Computed properties of ZnTiCSe (Pmm2)

ZnTiCSe was modelled from CdSnCSe (Pmm2; itself made from ZnSnP2 by substitution) by replacing Sn by Ti, then replacing Cd by Zn.

Method
PBE: plane-wave DFT (Quantum ESPRESSO), gave the structure
PET-MAD-S 1.6: machine-learned potential, relaxed for itself
r2SCAN: meta-GGA DFT (VASP), at the PBE geometry

Computing times, on virtual CPUs of a shared server
Method | k-points | One run
PBE (Quantum ESPRESSO) | 10×11×7 | 71 s on 6 CPUs
r2SCAN (VASP) | 10×11×7 | not given
PET-MAD-S 1.6 | n/a | under 1 s on 1 CPU
One run is the wall time to compute the 4-atom cell from scratch, at fixed geometry with those k-points, plus any analysis of its bands, orbitals and charges, which differs between methods.

The density of states is a broadened average over interpolated bands, and can be 20% or more from the value at the Fermi level itself. The formation energy's elemental references include diamond-cubic C.

Properties
Property | PBE | PET-MAD-S 1.6 | r2SCAN
Formation energy (eV/atom) | −0.188 | −0.351 | n/a
Volume per atom (Å³) | 17.69 | 17.29 | n/a
Bulk modulus (GPa) | n/a | 94 | n/a
Density of states within 0.4 eV of E_F (states/eV per atom) | 0.18 | n/a | 0.12

It has no band gap in PBE, and the states at the Fermi level are mainly Ti d and C p.

Stability
At 0 K, local-orbital LDA in the program SIESTA finds no imaginary vibration at the zone centre.

Structure
data_ZnTiCSe
_symmetry_space_group_name_H-M 'Pmm2'
_symmetry_Int_Tables_number 25
_cell_length_a 3.534
_cell_length_b 3.682
_cell_length_c 5.436
_cell_angle_alpha 90
_cell_angle_beta 90
_cell_angle_gamma 90
loop_
_atom_site_label
_atom_site_fract_x
_atom_site_fract_y
_atom_site_fract_z
C1 0 0.5 0.2515
Se1 0.5 0 0.7327
Zn1 0 0 0.0892
Ti1 0.5 0.5 0.4266